Relaxed structures: K2NiO2

The outermost plane of Ni on both faces of a (110) film of K2NiO2 was replaced by Mn, Fe or Co. The film has 20 atoms in its cell. They relaxed, at the in-plane lattice that an earlier step gave it.

A (110) film of K2NiO2, about 11 Å thick, spin-polarized, relaxed in PBEsol:
20
Lattice="5.5387 0 0 -2.7694 6.3084 0 0 0 21.3078" pbc="T T F"
Ni 2.769 0 6.516
K 0 1.981 6.518
K 2.769 4.327 6.518
O 2.769 1.682 6.56
O 0 4.626 6.56
Ni 0 0 9.241
O 0 1.684 9.243
O 2.769 4.625 9.243
K 2.769 1.911 9.284
K 0 4.397 9.284
K 0 1.911 12.024
K 2.769 4.397 12.024
Ni 2.769 0 12.067
O 2.769 1.684 12.065
O 0 4.625 12.065
O 0 1.682 14.748
O 2.769 4.626 14.748
Ni 0 0 14.792
K 2.769 1.981 14.79
K 0 4.327 14.79

A (110) film of K2NiO2, about 11 Å thick, with Mn for the outermost Ni, spin-polarized, relaxed in PBEsol:
20
Lattice="5.5387 0 0 -2.7694 6.3084 0 0 0 21.2752" pbc="T T F"
Mn 2.769 0 6.373
K 0 2.063 6.509
K 2.769 4.245 6.509
O 2.769 1.762 6.578
O 0 4.546 6.578
Ni 0 0 9.172
O 0 1.681 9.228
O 2.769 4.628 9.228
K 2.769 1.947 9.274
K 0 4.362 9.274
O 2.769 1.681 12.047
K 0 1.947 12.001
K 2.769 4.362 12.001
O 0 4.628 12.047
Ni 2.769 0 12.103
O 0 1.762 14.698
O 2.769 4.546 14.698
K 2.769 2.063 14.766
K 0 4.245 14.766
Mn 0 0 14.902

A (110) film of K2NiO2, about 11 Å thick, with Fe for the outermost Ni, spin-polarized, relaxed in PBEsol:
20
Lattice="5.5387 0 0 -2.7694 6.3084 0 0 0 21.2752" pbc="T T F"
Fe 2.769 0 6.148
K 0 2.015 6.526
K 2.769 4.293 6.526
O 2.769 1.683 6.553
O 0 4.625 6.553
Ni 0 0 9.249
O 0 1.682 9.249
K 2.769 1.917 9.249
K 0 4.392 9.249
O 2.769 4.626 9.249
Ni 2.769 0 12.026
O 2.769 1.682 12.027
K 0 1.917 12.026
K 2.769 4.392 12.026
O 0 4.626 12.027
O 0 1.683 14.722
K 2.769 2.015 14.749
K 0 4.293 14.749
O 2.769 4.625 14.722
Fe 0 0 15.128

A (110) film of K2NiO2, about 11 Å thick, with Co for the outermost Ni, spin-polarized, relaxed in PBEsol:
20
Lattice="5.5387 0 0 -2.7694 6.3084 0 0 0 21.2752" pbc="T T F"
Co 2.769 0 6.381
O 2.769 1.698 6.54
K 0 1.993 6.499
K 2.769 4.316 6.499
O 0 4.61 6.54
Ni 0 0 9.237
O 0 1.683 9.239
O 2.769 4.625 9.239
K 2.769 1.925 9.26
K 0 4.383 9.26
Ni 2.769 0 12.039
O 2.769 1.683 12.036
K 0 1.925 12.016
K 2.769 4.383 12.016
O 0 4.625 12.036
O 0 1.698 14.735
O 2.769 4.61 14.735
K 2.769 1.993 14.776
K 0 4.316 14.776
Co 0 0 14.895
